Relaxed structures: RuCo2NiSi8

Biaxial strain was applied to RuCo2NiSi8 in the (001) plane. Positive strain is tensile. Indices refer to the conventional cell of the ordered crystal (P2/m). On the hexagonal axes of the simpler crystal in which Ni and Ru aren't told apart, (001) is of the type {0001}. The atoms and the rest of the lattice relaxed, so that the only stress is the imposed one.

RuCo2NiSi8 (P2/m), unstable to distortion according to a learned potential, relaxed in PBEsol (VASP):
{"group": "P2/m", "cell": {"a": 6.647, "b": 3.801, "c": 6.648, "beta": 110.04}, "sites": [["Co", "1a", 0, 0, 0], ["Co", "1e", 0.5, 0.5, 0], ["Ni", "1g", 0.5, 0, 0.5], ["Ru", "1f", 0, 0.5, 0.5], ["Si", "2m", 0.1304, 0, 0.3627], ["Si", "2m", 0.3734, 0, 0.1196], ["Si", "2n", 0.1288, 0.5, 0.8883], ["Si", "2n", 0.3857, 0.5, 0.632]]}

RuCo2NiSi8 (P2/m), -1% biaxial strain in the (001) plane, relaxed in PBEsol (VASP):
{"group": "P2/m", "cell": {"a": 6.581, "b": 3.763, "c": 6.7, "beta": 109.6}, "sites": [["Co", "1a", 0, 0, 0], ["Co", "1e", 0.5, 0.5, 0], ["Ni", "1g", 0.5, 0, 0.5], ["Ru", "1f", 0, 0.5, 0.5], ["Si", "2m", 0.1291, 0, 0.3586], ["Si", "2m", 0.374, 0, 0.1217], ["Si", "2n", 0.1279, 0.5, 0.8849], ["Si", "2n", 0.387, 0.5, 0.6355]]}

RuCo2NiSi8 (P2/m), -0.5% biaxial strain in the (001) plane, relaxed in PBEsol (VASP):
{"group": "P2/m", "cell": {"a": 6.614, "b": 3.782, "c": 6.675, "beta": 109.82}, "sites": [["Co", "1a", 0, 0, 0], ["Co", "1e", 0.5, 0.5, 0], ["Ni", "1g", 0.5, 0, 0.5], ["Ru", "1f", 0, 0.5, 0.5], ["Si", "2m", 0.1297, 0, 0.3606], ["Si", "2m", 0.3737, 0, 0.1207], ["Si", "2n", 0.1283, 0.5, 0.8865], ["Si", "2n", 0.3864, 0.5, 0.6338]]}

RuCo2NiSi8 (P2/m), +0.5% biaxial strain in the (001) plane, relaxed in PBEsol (VASP):
{"group": "P2/m", "cell": {"a": 6.623, "b": 3.82, "c": 6.681, "beta": 110.22}, "sites": [["Co", "1a", 0, 0, 0], ["Co", "1f", 0, 0.5, 0.5], ["Ni", "1g", 0.5, 0, 0.5], ["Ru", "1e", 0.5, 0.5, 0], ["Si", "2m", 0.1186, 0, 0.373], ["Si", "2m", 0.3647, 0, 0.1311], ["Si", "2n", 0.1099, 0.5, 0.8706], ["Si", "2n", 0.3697, 0.5, 0.615]]}

RuCo2NiSi8 (P2/m), +1% biaxial strain in the (001) plane, relaxed in PBEsol (VASP):
{"group": "P2/m", "cell": {"a": 6.6, "b": 3.839, "c": 6.714, "beta": 110.35}, "sites": [["Co", "1a", 0, 0, 0], ["Co", "1f", 0, 0.5, 0.5], ["Ni", "1g", 0.5, 0, 0.5], ["Ru", "1e", 0.5, 0.5, 0], ["Si", "2m", 0.1175, 0, 0.3726], ["Si", "2m", 0.3665, 0, 0.1318], ["Si", "2n", 0.1085, 0.5, 0.8701], ["Si", "2n", 0.3713, 0.5, 0.6158]]}

RuCo2NiSi8 (P2/m), +1% biaxial strain in the (001) plane, other dimensions held, relaxed in PBEsol (VASP):
{"group": "P2/m", "cell": {"a": 6.656, "b": 3.839, "c": 6.714, "beta": 110.23}, "sites": [["Co", "1a", 0, 0, 0], ["Co", "1f", 0, 0.5, 0.5], ["Ni", "1g", 0.5, 0, 0.5], ["Ru", "1e", 0.5, 0.5, 0], ["Si", "2m", 0.1185, 0, 0.3729], ["Si", "2m", 0.3647, 0, 0.1308], ["Si", "2n", 0.1101, 0.5, 0.8708], ["Si", "2n", 0.3698, 0.5, 0.6153]]}
